Tetragonal Ca2Mn6As5 from first principles

The starting structure is that of Eu2Cu6P5 (I4/mmm), with Cu replaced by Mn, Eu replaced by Ca, and P replaced by As.

VASP relaxed the atoms and the lattice in PBE, with PBE PAW potentials (Ca_pv, Mn_pv, As), a 520 eV cutoff, Gaussian smearing of 0.1 eV and 7×7×7 k-points along the computed cell's own vectors. The spins are collinear and spin–orbit coupling is left out, so no moment has an orbital part. An atom's moment is the part within a sphere round it, so the atoms' moments needn't add up to the cell's. In a test, such moments on V to Ni lay typically 0.2 to 0.4 μB from measured ordered moments. In a test, a search of spin orders like the one below ended with antiparallel spins for three in four known antiferromagnets, and with parallel ones for seven in eight ferromagnets.

Computing times, on virtual CPUs of a shared Intel Xeon server
Method | k-points | Work | Runs | Total CPU time
PBE (VASP) | 7×7×7 | 1 cell of 13 atoms, relaxed | 6 | 5.7 h
A total includes any relaxation, mostly from another method's geometry, and further runs for band edges, spin states, other properties or references, whose cells and meshes can differ.

The atoms moved far, or the cell changed much in shape, as it relaxed. So its bonds may not be those of the starting structure. The PBE formation energy is against the pure elements, each relaxed by the same method, and has no fitted corrections. In a test on known compounds, such values lay typically 0.05 eV per atom from measured enthalpies, and over 0.18 in one case of ten. It doesn't show whether the crystal is stable against other compounds.

Property | Method and value
Net spin moment of the 13-atom cell | PBE gives 12.73 μB
Formation energy | PBE gives −0.408 eV/atom
Volume | PBE gives 17.14 Å³ per atom

In PBE the state given has parallel spins, and no gap or one of under 0.1 eV. Its spins started with sizes of 4 μB on Mn. The crystal was first relaxed from a start with parallel spins, and two other patterns of signs were then tried at that geometry. The first state is the one given. The nearest other had antiparallel spins that cancel, and lay 2 meV per atom of Mn above it. So small a difference leaves the true order open. The relaxation kept the symmetry of the atoms and their starting spins. Any distortions of under 0.02 Å were then averaged out.

The crystal is tetragonal, I4/mmm (No. 139), with a = 3.862 Å, c = 29.880 Å. These and the sites are of the conventional cell, and the computed one has 13 atoms.

Element | Site | Position | Spin moment in PBE (μB)
Ca | 4e | 0, 0, 0.3506 | −0.02
Mn | 8g | 0, 1/2, 0.0481 | 2.24
Mn | 4d | 0, 1/2, 1/4 | 1.99
As | 2b | 0, 0, 1/2 | −0.11
As | 4e | 0, 0, 0.0969 | −0.08
As | 4e | 0, 0, 0.2019 | −0.09